Computed properties of AgZn2GaO4 (I-42m)

This crystal was built from AgZn2BO4 (I-42m) by replacing B by Ga.

How was it computed?
The geometry is from r2SCAN (VASP, 520 eV cutoff) under symmetry constraints. Single-point runs followed with the hybrid HSE06 (VASP) and PBEsol+U (VASP; U = 7.5 eV on Zn d). Values from PBEsol (Quantum ESPRESSO) follow a separate relaxation.

Computing times, on virtual CPUs of a shared Intel Xeon server
Method | k-points | One run
r2SCAN (VASP) | 10×10×10 | not given
PBEsol (Quantum ESPRESSO) | 10×10×10 | 2.4 min on 8 CPUs
PBEsol+U (VASP) | 10×10×10 | not given
HSE06 (VASP) | 6×6×6 | not given
One run is the wall time to compute the 8-atom cell from scratch, at fixed geometry with those k-points, plus any analysis of its bands, orbitals and charges, which differs between methods.

The density of states is a broadened average over interpolated bands, and can be 20% or more from the value at the Fermi level itself.

What does the calculation predict?
Property | Method and value
Band gap (eV) | r2SCAN gives 0.42, HSE06 gives 1.62, PBEsol gives 0.00, PBEsol+U gives 0.09
Formation energy (eV/atom) | r2SCAN gives −1.472, PBEsol gives −1.296
Volume per atom (Å³) | r2SCAN gives 12.66, PBEsol gives 12.53
Bulk modulus (GPa) | PBEsol gives 135
Density of states at E_F (states/eV per atom) | PBEsol gives 0.21
Shear modulus (GPa) | PBEsol gives 23
Debye temperature from elasticity (K) | PBEsol gives 280

In r2SCAN the valence edge is mainly Ag d and O p; the conduction edge is mainly O s, Zn s and Ag s.

What is known of its stability?
At 0 K, PBEsol finds no imaginary vibration at the zone centre.

Where are the atoms?
The crystal is tetragonal (I-42m). Its primitive cell in POSCAR format:
AgZn2GaO4
1.0
-2.4238 2.4238 4.3086
2.4238 -2.4238 4.3086
2.4238 2.4238 -4.3086
Ga O Zn Ag
1 4 2 1
Direct
0.5 0.5 0
0.1542 0.5733 0
0.4267 0.4267 0.5809
0.5733 0.1542 0
0.8458 0.8458 0.4191
0.25 0.75 0.5
0.75 0.25 0.5
0 0 0